Relaxed structures: WMoN

Films of WMoN with (100) faces were cut to different thicknesses. Each has the bulk's composition, and bare surfaces. The in-plane lattice was held at the bulk's, and all atoms relaxed.

WMoN (I-4m2), relaxed in PBEsol (VASP):
{"group": "I-4m2", "cell": {"a": 4.232, "c": 7.946}, "sites": [["Mo", "4f", 0, 0.5, 0.0148], ["N", "2b", 0, 0, 0.5], ["N", "2d", 0, 0.5, 0.75], ["W", "4e", 0, 0, 0.2391]]}

The (100) surface of WMoN (I-4m2), 4.2 Å film, relaxed in PBEsol (VASP):
12
Lattice="7.9461 0 0 0 4.2325 0 0 0 15.1161" pbc="T T F"
N 5.938 0 6.309
N 0.024 2.116 6.355
Mo 0.294 0 6.518
W 5.722 2.116 6.519
Mo 3.787 0 6.708
W 2.114 2.116 6.769
W 6.087 0 8.347
Mo 7.76 2.116 8.408
W 1.749 0 8.597
Mo 4.267 2.116 8.598
N 3.997 0 8.761
N 1.965 2.116 8.807

The (100) surface of WMoN (I-4m2), 6.3 Å film, relaxed in PBEsol (VASP):
18
Lattice="7.9461 0 0 0 4.2325 0 0 0 17.2323" pbc="T T F"
N 0.13 2.116 6.326
N 5.841 0 6.388
Mo 0.016 0 6.574
Mo 3.763 0 6.592
W 2.135 2.116 6.618
W 6 2.116 6.607
W 1.755 0 8.616
N 3.959 0 8.616
W 6.04 0 8.616
N 1.995 2.116 8.616
Mo 4.211 2.116 8.616
Mo 7.853 2.116 8.616
Mo 3.763 0 10.641
W 2.135 2.116 10.614
W 6 2.116 10.625
Mo 0.016 0 10.658
N 5.841 0 10.844
N 0.13 2.116 10.906

The (100) surface of WMoN (I-4m2), 8.5 Å film, relaxed in PBEsol (VASP):
24
Lattice="7.9461 0 0 0 4.2325 0 0 0 19.3484" pbc="T T F"
N 0.102 2.116 6.319
N 5.841 0 6.379
Mo 0.033 0 6.572
Mo 3.742 0 6.572
W 2.112 2.116 6.632
W 5.979 2.116 6.607
W 1.828 0 8.607
N 3.959 0 8.586
W 6.043 0 8.558
N 2.024 2.116 8.63
Mo 4.168 2.116 8.646
Mo 7.872 2.116 8.595
Mo 0.195 0 10.702
N 5.997 0 10.719
W 5.801 2.116 10.741
Mo 3.899 0 10.753
W 2.07 2.116 10.791
N 7.932 2.116 10.762
W 2.006 0 12.741
W 6.085 0 12.717
Mo 4.006 2.116 12.777
Mo 7.715 2.116 12.776
N 4.075 0 13.029
N 1.868 2.116 12.969
